Relaxed structures: Ti5Ru4Rh

Films of Ti5Ru4Rh with (110) faces were cut to different thicknesses. Each has the bulk's composition, and bare surfaces. The in-plane lattice was held at the bulk's, and all atoms relaxed.

Ti5Ru4Rh (P4/mmm), relaxed in r2SCAN+rVV10:
{"group": "P4/mmm", "cell": {"a": 3.067, "c": 15.254}, "sites": [["Rh", "1d", 0.5, 0.5, 0.5], ["Ru", "2h", 0.5, 0.5, 0.1002], ["Ru", "2h", 0.5, 0.5, 0.3009], ["Ti", "1a", 0, 0, 0], ["Ti", "2g", 0, 0, 0.1994], ["Ti", "2g", 0, 0, 0.3983]]}

The (110) surface of Ti5Ru4Rh (P4/mmm), 4.3 Å film, relaxed in r2SCAN:
20
Lattice="15.295 0 0 0 4.3485 0 0 0 15.1599" pbc="T T F"
Ti 0 2.174 6.537
Ti 3.039 2.174 6.533
Ti 6.06 2.174 6.524
Ti 9.235 2.174 6.524
Ti 12.256 2.174 6.533
Ru 1.535 0 6.637
Ru 4.605 0 6.638
Rh 7.648 0 6.644
Ru 10.69 0 6.638
Ru 13.76 0 6.637
Ru 1.535 2.174 8.523
Ru 4.605 2.174 8.522
Rh 7.648 2.174 8.515
Ru 10.69 2.174 8.522
Ru 13.76 2.174 8.523
Ti 0 0 8.623
Ti 3.039 0 8.626
Ti 6.06 0 8.636
Ti 9.235 0 8.636
Ti 12.256 0 8.626

The (110) surface of Ti5Ru4Rh (P4/mmm), 4.3 Å film, relaxed in PBEsol:
20
Lattice="15.194 0 0 0 4.3198 0 0 0 15.1599" pbc="T T F"
Ti 0 2.16 6.538
Ti 3.019 2.16 6.536
Ti 6.022 2.16 6.524
Ti 9.172 2.16 6.524
Ti 12.175 2.16 6.536
Ru 1.524 0 6.644
Ru 4.573 0 6.645
Ru 10.621 0 6.645
Ru 13.67 0 6.644
Rh 7.597 0 6.652
Ru 1.524 2.16 8.516
Ru 4.573 2.16 8.515
Rh 7.597 2.16 8.508
Ru 10.621 2.16 8.515
Ru 13.67 2.16 8.516
Ti 0 0 8.621
Ti 3.019 0 8.624
Ti 6.022 0 8.636
Ti 9.172 0 8.636
Ti 12.175 0 8.624

The (110) surface of Ti5Ru4Rh (P4/mmm), 6.5 Å film, relaxed in r2SCAN:
30
Lattice="15.295 0 0 0 4.3485 0 0 0 17.3198" pbc="T T F"
Ti 0 2.174 6.505
Ti 3.057 2.174 6.496
Ti 6.074 2.174 6.453
Ti 9.221 2.174 6.453
Ti 12.238 2.174 6.496
Ru 1.532 0 6.612
Ru 4.607 0 6.62
Rh 7.648 0 6.626
Ru 10.688 0 6.62
Ru 13.764 0 6.612
Ti 0 0 8.66
Ti 3.058 0 8.66
Ti 6.086 0 8.66
Ti 9.21 0 8.66
Ti 12.237 0 8.66
Ru 1.539 2.174 8.66
Ru 4.62 2.174 8.66
Rh 7.648 2.174 8.66
Ru 10.675 2.174 8.66
Ru 13.756 2.174 8.66
Ru 1.532 0 10.708
Ru 4.607 0 10.7
Rh 7.648 0 10.693
Ru 10.688 0 10.7
Ru 13.764 0 10.708
Ti 0 2.174 10.815
Ti 3.057 2.174 10.824
Ti 12.238 2.174 10.824
Ti 6.074 2.174 10.867
Ti 9.221 2.174 10.867

The (110) surface of Ti5Ru4Rh (P4/mmm), 6.5 Å film, relaxed in PBEsol:
30
Lattice="15.194 0 0 0 4.3198 0 0 0 17.3198" pbc="T T F"
Ti 0 2.16 6.517
Ti 3.036 2.16 6.507
Ti 6.032 2.16 6.465
Ti 9.162 2.16 6.465
Ti 12.158 2.16 6.507
Ru 1.522 0 6.623
Ru 4.574 0 6.629
Rh 7.597 0 6.635
Ru 10.62 0 6.629
Ru 13.672 0 6.623
Ti 0 0 8.66
Ti 3.037 0 8.66
Ti 6.047 0 8.66
Ti 9.147 0 8.66
Ti 12.157 0 8.66
Ru 1.529 2.16 8.66
Ru 4.591 2.16 8.66
Rh 7.597 2.16 8.66
Ru 10.603 2.16 8.66
Ru 13.665 2.16 8.66
Ru 1.522 0 10.696
Ru 4.574 0 10.691
Rh 7.597 0 10.685
Ru 10.62 0 10.691
Ru 13.672 0 10.696
Ti 0 2.16 10.803
Ti 3.036 2.16 10.813
Ti 12.158 2.16 10.813
Ti 6.032 2.16 10.855
Ti 9.162 2.16 10.855

The (110) surface of Ti5Ru4Rh (P4/mmm), 8.6 Å film, relaxed in r2SCAN+rVV10:
40
Lattice="15.254 0 0 0 4.3372 0 0 0 19.4798" pbc="T T F"
Ti 6.065 2.169 6.421
Ti 9.189 2.169 6.421
Ti 0 2.169 6.484
Ti 3.048 2.169 6.478
Ti 12.206 2.169 6.478
Ru 1.528 0 6.634
Ru 4.591 0 6.636
Rh 7.627 0 6.647
Ru 10.663 0 6.636
Ru 13.726 0 6.634
Ti 0 0 8.632
Ti 3.043 0 8.631
Ti 6.069 0 8.622
Ti 9.185 0 8.622
Ti 12.211 0 8.631
Ru 1.533 2.169 8.66
Ru 4.604 2.169 8.651
Rh 7.627 2.169 8.65
Ru 10.65 2.169 8.651
Ru 13.721 2.169 8.66
Ru 1.533 0 10.819
Ru 4.604 0 10.829
Rh 7.627 0 10.829
Ru 10.65 0 10.829
Ru 13.721 0 10.819
Ti 0 2.169 10.848
Ti 3.043 2.169 10.849
Ti 12.211 2.169 10.849
Ti 6.069 2.169 10.858
Ti 9.185 2.169 10.858
Ru 1.528 2.169 12.846
Ru 4.591 2.169 12.844
Rh 7.627 2.169 12.832
Ru 10.663 2.169 12.844
Ru 13.726 2.169 12.846
Ti 0 0 12.996
Ti 3.048 0 13.002
Ti 12.206 0 13.002
Ti 6.065 0 13.059
Ti 9.189 0 13.059
